Tetragonal Y3In from first principles

This crystal was built from Y3Zn (P4/mmm) by replacing Zn by In.

How was it computed?
We optimised the atoms and lattice with plane-wave r2SCAN in our DFT code, keeping the symmetry. For comparison we relaxed it with PBEsol (our DFT code).

Computing times, on virtual CPUs of a shared AMD EPYC server
Method | k-points | One run
r2SCAN (our DFT code) | 10×10×4 | 29 s on 1 CPU
PBEsol (our DFT code) | 10×10×4 | 20 s on 1 CPU
rMS-RPBEl (VASP) | 10×10×4 | not given
MS2 (GPAW) | 10×10×4 | not given
HSE06 (our DFT code) | 8×8×3 | 43 s on 2 CPUs
One run is the wall time to compute the 4-atom cell from scratch, at fixed geometry with those k-points, plus any analysis of its bands, orbitals and charges, which differs between methods.

The plasma energy is the unscreened one, from the bands' slopes on the Fermi surface, which was sampled on a fine grid of its own, and not on the k-mesh. It is not the plasmon's energy, which is shifted by transitions between bands. Among metals that have been measured, Drude fits to optical data mostly come within 10% of such values for simple and noble metals. They are up to about 40% lower for transition metals and their compounds, and lower still for strongly correlated ones. The mean over directions is a root mean square. The resistivity is only the part that phonons cause in a perfect, ordered crystal, by the Boltzmann equation with harmonic phonons and no thermal expansion. In tests, half of 74 compounds measured 1.1 to 2 times r2SCAN's value, or 1.2 to 2.1 times PBEsol's, in part from their defects. A quarter measured more, carbides often several times as much, and a few about a third less than was computed. With a mean free path under about 3 nm a real metal's resistivity begins to saturate. That is left out, and may be why PBEsol puts titanium's and vanadium's about 25% high. Vanadium's is 60% high in r2SCAN, which makes its coupling too strong. The mean over directions is the inverse of the mean conductivity, and is near a polycrystal's value.

Where are the atoms?
The crystal is tetragonal (P4/mmm). Its primitive cell in POSCAR format:
Y3In
1.0
3.6065 0 0
0 3.6065 0
0 0 9.3222
In Y
1 3
Direct
0 0 0.5
0 0 0
0.5 0.5 0.2799
0.5 0.5 0.7201

What does the calculation predict?
Property | Method and value
Formation energy (eV/atom) | r2SCAN gives −0.310, PBEsol gives −0.271
Volume per atom (Å³) | r2SCAN gives 30.31, PBEsol gives 28.63
Resistivity from phonons at 300 K (mean over directions), in μΩ cm | r2SCAN gives 86.5, PBEsol gives 80.1
Drude plasma energy (mean over directions), in eV | r2SCAN gives 2.83, PBEsol gives 2.98

It has no band gap in r2SCAN, and the states at the Fermi level are mainly Y d. It has none in HSE06 either.

What is known of its stability?
At 0 K, r2SCAN finds no imaginary vibration in a supercell of 128 atoms.